MgWO4 (I41/a)

MgWO4 was derived from CaWO4 (C2/c) by replacing Ca by Mg.

How was it computed?
VASP relaxed the cell in r2SCAN, with PBE PAW potentials (O, Mg, W_sv), a 520 eV cutoff, Gaussian smearing of 0.02 eV. A copy was also relaxed with the hybrid HSE06 (VASP), PBEsol (VASP) and the machine-learned potential MACE-MPA-0.

Computing times, on virtual CPUs of a shared Intel Xeon server
Method | k-points | One run
r2SCAN (VASP) | 6×6×6 | 4.6 min on 1 CPU
PBEsol (VASP) | 6×6×6 | 96 s on 1 CPU
HSE06 (VASP) | 3×3×3 | 4.7 min on 16 CPUs
MACE-MPA-0 | n/a | under 1 s on 1 CPU
One run is the wall time to compute the 12-atom cell from scratch, at fixed geometry with those k-points, plus any analysis of its bands, orbitals and charges, which differs between methods. Semilocal runs correct the energies, forces and stresses of HSE06 (VASP) for a coarse k-mesh, and a single run's time leaves them out.

A machine-learned potential finds that this structure, once disturbed, distorts and gains at least 83 meV per atom. Spin-orbit coupling is left out of the properties listed below, though the crystal holds W. The HSE06 k-mesh is coarse, which can put its gap about 0.05 eV off.

What does the calculation predict?
Property | r2SCAN | HSE06 | PBEsol | MACE-MPA-0
Band gap (eV) | 3.28 | 4.42 | 2.88 | n/a
Formation energy (eV/atom) | −2.549 | −2.340 | −2.397 | n/a
Volume per atom (Å³) | 10.91 | 10.96 | 10.81 | 11.59
Mean static permittivity | n/a | n/a | 21.6 | n/a
Harmonic-mean electron mass (m_e) | 1.366 | 1.206 | 1.537 | n/a
Mean electronic permittivity | n/a | n/a | 4.43 | n/a

In r2SCAN the gap is nearly direct; the valence edge is mainly O p; the conduction edge is mainly W d.

What has been measured?
A sample of this composition has been made, with a cell that fits P2/c (Ruiz-Fuertes et al., 2010).

What is known of its stability?
At 0 K, r2SCAN finds it unstable against strain.

Where are the atoms?
The crystal is tetragonal, I41/a (No. 88, origin choice 1), with a = 4.933 Å, c = 10.758 Å. Its sites are O 16f (0.247, 0.314, 0.0868); Mg 4a (0, 0, 0); W 4b (0, 0, 1/2). Mg has 8 O at 2.18 to 2.33 Å; W has 4 O at 1.81 Å.